Relaxed structures: CsOsNO3

Films of CsOsNO3 with (010) faces were cut to different thicknesses. Each has the bulk's composition, and bare surfaces. The in-plane lattice was held at the bulk's, and all atoms relaxed.

CsOsNO3 (Pnma), relaxed in HSE06:
{"group": "Pnma", "cell": {"a": 8.556, "b": 7.426, "c": 8.249}, "sites": [["Cs", "4c", 0.1327, 0.25, 0.1531], ["N", "4c", 0.2132, 0.75, 0.048], ["O", "4c", 0.0319, 0.75, 0.4842], ["O", "8d", 0.1183, 0.0586, 0.7732], ["Os", "4c", 0.1208, 0.25, 0.653]]}

CsOsNO3 (Pnma), relaxed in PBEsol:
{"group": "Pnma", "cell": {"a": 8.368, "b": 7.277, "c": 8.007}, "sites": [["Cs", "4c", 0.1331, 0.25, 0.1567], ["N", "4c", 0.2047, 0.75, 0.0482], ["O", "4c", 0.0338, 0.75, 0.4859], ["O", "8d", 0.121, 0.0531, 0.7821], ["Os", "4c", 0.123, 0.25, 0.6575]]}

CsOsNO3 (Pnma), relaxed in r2SCAN+D3(BJ)-ATM:
{"group": "Pnma", "cell": {"a": 8.376, "b": 7.226, "c": 8.015}, "sites": [["Cs", "4c", 0.1345, 0.25, 0.1583], ["N", "4c", 0.2069, 0.75, 0.0529], ["O", "4c", 0.0354, 0.75, 0.4797], ["O", "8d", 0.1207, 0.0525, 0.7868], ["Os", "4c", 0.1222, 0.25, 0.6621]]}

The (010) surface of CsOsNO3 (Pnma), 3.6 Å film, relaxed in HSE06:
12
Lattice="8.2487 0 0 0 8.5565 0 0 0 15.8656" pbc="T T F"
O 5.911 1.06 6.538
O 6.462 5.338 6.538
Cs 0.719 1.133 7.933
Os 4.903 1.064 7.933
N 3.98 2.454 7.933
O 0.339 4.007 7.933
Os 7.47 5.343 7.933
Cs 3.405 5.412 7.933
N 0.145 6.732 7.933
O 3.785 8.285 7.933
O 5.911 1.06 9.327
O 6.462 5.338 9.327

The (010) surface of CsOsNO3 (Pnma), 3.6 Å film, relaxed in PBEsol:
12
Lattice="8.0078 0 0 0 8.3684 0 0 0 15.8656" pbc="T T F"
O 5.902 1.059 6.528
O 6.11 5.243 6.528
Os 4.886 1.041 7.933
Cs 0.86 1.09 7.933
N 3.917 2.427 7.933
O 0.227 3.865 7.933
Os 7.126 5.225 7.933
Cs 3.144 5.274 7.933
N 0.087 6.611 7.933
O 3.777 8.05 7.933
O 5.902 1.059 9.338
O 6.11 5.243 9.338

The (010) surface of CsOsNO3 (Pnma), 3.6 Å film, relaxed in r2SCAN:
12
Lattice="8.0771 0 0 0 8.433 0 0 0 15.8656" pbc="T T F"
O 6.007 1.052 6.531
O 6.109 5.269 6.531
Os 4.991 1.049 7.933
Cs 0.893 1.109 7.933
N 4.05 2.443 7.933
O 0.166 3.918 7.933
Cs 3.146 5.326 7.933
Os 7.124 5.265 7.933
N 8.066 6.659 7.933
O 3.873 8.134 7.933
O 6.007 1.052 9.334
O 6.109 5.269 9.334

The (010) surface of CsOsNO3 (Pnma), 3.6 Å film, relaxed in r2SCAN+D3(BJ)-ATM:
12
Lattice="8.0166 0 0 0 8.3741 0 0 0 15.8656" pbc="T T F"
O 6.024 1.043 6.53
O 6.001 5.23 6.53
Os 5.008 1.04 7.933
Cs 0.939 1.102 7.933
N 4.069 2.438 7.933
O 0.124 3.882 7.933
Os 7.016 5.227 7.933
Cs 3.069 5.289 7.933
N 7.956 6.625 7.933
O 3.885 8.069 7.933
O 6.024 1.043 9.335
O 6.001 5.23 9.335

The (010) surface of CsOsNO3 (Pnma), 7.3 Å film, relaxed in HSE06:
24
Lattice="8.2487 0 0 0 8.5565 0 0 0 19.5038" pbc="T T F"
O 6.244 1.473 6.747
O 6.13 5.752 6.747
O 3.808 0.04 7.217
O 0.316 4.318 7.217
Os 4.983 1.135 7.867
Os 7.39 5.414 7.867
Cs 0.954 1.379 8.014
Cs 3.171 5.657 8.014
N 4.192 2.56 8.227
N 8.181 6.839 8.227
O 5.672 0.534 9.339
O 6.701 4.812 9.339
O 1.548 3.745 10.165
O 2.576 8.023 10.165
N 0.068 1.718 11.277
N 4.057 5.996 11.277
Cs 5.078 2.899 11.489
Cs 7.295 7.178 11.489
Os 0.858 3.143 11.637
Os 3.266 7.421 11.637
O 7.933 4.238 12.287
O 4.44 8.516 12.287
O 2.119 2.805 12.756
O 2.005 7.083 12.756

The (010) surface of CsOsNO3 (Pnma), 7.3 Å film, relaxed in PBEsol:
24
Lattice="8.0078 0 0 0 8.3684 0 0 0 19.5038" pbc="T T F"
O 6.072 1.524 6.796
O 5.94 5.709 6.796
O 3.624 0.043 7.188
O 0.38 4.227 7.188
Os 4.806 1.107 7.905
Os 7.206 5.292 7.905
Cs 0.916 1.374 8.087
Cs 3.088 5.558 8.087
N 3.996 2.525 8.352
N 0.008 6.71 8.352
O 5.506 0.427 9.353
O 6.506 4.612 9.353
O 1.502 3.757 10.151
O 2.502 7.941 10.151
N 8 1.659 11.152
N 4.012 5.843 11.152
Cs 4.919 2.81 11.417
Cs 7.092 6.994 11.417
Os 0.802 3.077 11.599
Os 3.202 7.261 11.599
O 7.628 4.141 12.316
O 4.384 8.325 12.316
O 2.068 2.66 12.708
O 1.936 6.844 12.708

The (010) surface of CsOsNO3 (Pnma), 7.3 Å film, relaxed in r2SCAN:
24
Lattice="8.0771 0 0 0 8.433 0 0 0 19.5038" pbc="T T F"
O 6.137 1.506 6.806
O 5.979 5.723 6.806
O 3.696 0.028 7.174
O 0.342 4.245 7.174
Os 4.866 1.09 7.904
Os 7.249 5.306 7.904
Cs 0.927 1.365 8.047
Cs 3.111 5.581 8.047
N 4.058 2.501 8.343
N 8.057 6.717 8.343
O 5.554 0.402 9.351
O 6.562 4.618 9.351
O 1.515 3.815 10.153
O 2.523 8.031 10.153
N 0.02 1.716 11.161
N 4.019 5.932 11.161
Cs 4.966 2.851 11.457
Cs 7.15 7.068 11.457
Os 0.828 3.127 11.6
Os 3.211 7.343 11.6
O 7.735 4.188 12.33
O 4.381 8.405 12.33
O 2.098 2.71 12.698
O 1.941 6.927 12.698

The (010) surface of CsOsNO3 (Pnma), 7.3 Å film, relaxed in r2SCAN+D3(BJ)-ATM:
24
Lattice="8.0166 0 0 0 8.3741 0 0 0 19.5038" pbc="T T F"
O 6.081 1.534 6.805
O 5.944 5.721 6.805
O 3.648 0.036 7.156
O 0.36 4.223 7.156
Os 4.819 1.086 7.903
Os 7.206 5.273 7.903
Cs 0.908 1.361 8.047
Cs 3.1 5.548 8.047
N 4.006 2.483 8.377
N 0.002 6.67 8.377
O 5.517 0.368 9.33
O 6.508 4.556 9.33
O 1.509 3.819 10.174
O 2.499 8.006 10.174
N 8.014 1.704 11.127
N 4.01 5.892 11.127
Cs 4.916 2.827 11.457
Cs 7.109 7.014 11.457
Os 0.811 3.101 11.601
Os 3.197 7.288 11.601
O 7.656 4.151 12.348
O 4.369 8.338 12.348
O 2.072 2.653 12.699
O 1.936 6.84 12.699

The (010) surface of CsOsNO3 (Pnma), 10.9 Å film, relaxed in HSE06:
36
Lattice="8.2487 0 0 0 8.5565 0 0 0 23.1421" pbc="T T F"
O 6.312 1.038 6.465
O 6.061 5.317 6.465
O 0.051 4.024 7.697
O 4.073 8.302 7.697
Os 5.219 1.047 7.789
N 4.354 2.47 7.752
Os 7.154 5.325 7.789
N 8.019 6.748 7.752
Cs 1.044 1.135 7.958
Cs 3.08 5.413 7.958
O 6.131 0.999 9.269
O 6.242 5.278 9.269
O 2.281 3.244 10.148
O 1.844 7.522 10.148
O 3.919 0.306 11.571
N 0.381 1.851 11.571
Cs 5.438 3.129 11.571
Os 1.293 3.246 11.571
O 0.206 4.585 11.571
N 3.743 6.129 11.571
Cs 6.935 7.407 11.571
Os 2.832 7.525 11.571
O 2.281 3.244 12.994
O 1.844 7.522 12.994
O 6.131 0.999 13.873
O 6.242 5.278 13.873
Cs 1.044 1.135 15.184
Cs 3.08 5.413 15.184
Os 5.219 1.047 15.353
N 4.354 2.47 15.39
O 0.051 4.024 15.445
Os 7.154 5.325 15.353
N 8.019 6.748 15.39
O 4.073 8.302 15.445
O 6.312 1.038 16.677
O 6.061 5.317 16.677

The (010) surface of CsOsNO3 (Pnma), 10.9 Å film, relaxed in PBEsol:
36
Lattice="8.0078 0 0 0 8.3684 0 0 0 23.1421" pbc="T T F"
O 6.211 1.036 6.517
O 5.8 5.221 6.517
N 4.235 2.468 7.836
O 0.031 3.903 7.784
N 7.776 6.653 7.836
O 3.973 8.087 7.784
Os 5.124 1.034 7.864
Os 6.887 5.218 7.864
Cs 1.084 1.108 8.034
Cs 2.92 5.292 8.034
O 6.059 0.997 9.346
O 5.953 5.181 9.346
O 2.273 3.147 10.137
O 1.731 7.331 10.137
O 3.834 0.307 11.571
N 0.363 1.731 11.571
Cs 5.303 3.069 11.571
Os 1.279 3.151 11.571
O 0.17 4.491 11.571
N 3.641 5.915 11.571
Os 2.725 7.335 11.571
Cs 6.709 7.253 11.571
O 2.273 3.147 13.005
O 1.731 7.331 13.005
O 6.059 0.997 13.796
O 5.953 5.181 13.796
Cs 1.084 1.108 15.108
Cs 2.92 5.292 15.108
Os 5.124 1.034 15.278
N 4.235 2.468 15.306
Os 6.887 5.218 15.278
N 7.776 6.653 15.306
O 0.031 3.903 15.358
O 3.973 8.087 15.358
O 6.211 1.036 16.625
O 5.8 5.221 16.625

The (010) surface of CsOsNO3 (Pnma), 10.9 Å film, relaxed in r2SCAN:
36
Lattice="8.0771 0 0 0 8.433 0 0 0 23.1421" pbc="T T F"
O 6.278 1.029 6.529
O 5.838 5.245 6.529
O 8.049 3.937 7.837
O 4.067 8.153 7.837
Os 5.214 1.036 7.89
N 4.333 2.465 7.87
Os 6.901 5.252 7.89
N 7.783 6.682 7.87
Cs 1.114 1.122 8.02
Cs 2.925 5.339 8.02
O 6.17 1.003 9.354
O 5.946 5.22 9.354
O 2.299 3.186 10.142
O 1.74 7.402 10.142
O 3.838 0.313 11.571
N 0.397 1.774 11.571
Cs 5.333 3.09 11.571
Os 1.303 3.188 11.571
O 0.2 4.53 11.571
N 3.642 5.99 11.571
Cs 6.782 7.307 11.571
Os 2.736 7.405 11.571
O 2.299 3.186 13
O 1.74 7.402 13
O 6.17 1.003 13.788
O 5.946 5.22 13.788
Cs 1.114 1.122 15.122
Cs 2.925 5.339 15.122
Os 5.214 1.036 15.252
N 4.333 2.465 15.272
O 8.049 3.937 15.305
Os 6.901 5.252 15.252
N 7.783 6.682 15.272
O 4.067 8.153 15.305
O 6.278 1.029 16.613
O 5.838 5.245 16.613

The (010) surface of CsOsNO3 (Pnma), 10.9 Å film, relaxed in r2SCAN+D3(BJ)-ATM:
36
Lattice="8.0166 0 0 0 8.3741 0 0 0 23.1421" pbc="T T F"
O 6.258 1.021 6.54
O 5.767 5.208 6.54
Os 5.205 1.03 7.91
N 4.316 2.455 7.89
O 7.962 3.895 7.874
Os 6.82 5.217 7.91
N 7.709 6.643 7.89
O 4.063 8.082 7.874
Cs 1.138 1.115 8.026
Cs 2.87 5.302 8.026
O 6.171 1.01 9.368
O 5.853 5.197 9.368
O 2.302 3.161 10.142
O 1.706 7.348 10.142
O 3.809 0.316 11.571
N 0.403 1.747 11.571
Cs 5.303 3.071 11.571
Os 1.306 3.164 11.571
O 0.199 4.503 11.571
N 3.605 5.934 11.571
Cs 6.722 7.259 11.571
Os 2.702 7.351 11.571
O 2.302 3.161 13.001
O 1.706 7.348 13.001
O 6.171 1.01 13.774
O 5.853 5.197 13.774
Cs 1.138 1.115 15.116
Cs 2.87 5.302 15.116
Os 5.205 1.03 15.232
Os 6.82 5.217 15.232
N 4.316 2.455 15.252
O 7.962 3.895 15.269
N 7.709 6.643 15.252
O 4.063 8.082 15.269
O 6.258 1.021 16.602
O 5.767 5.208 16.602
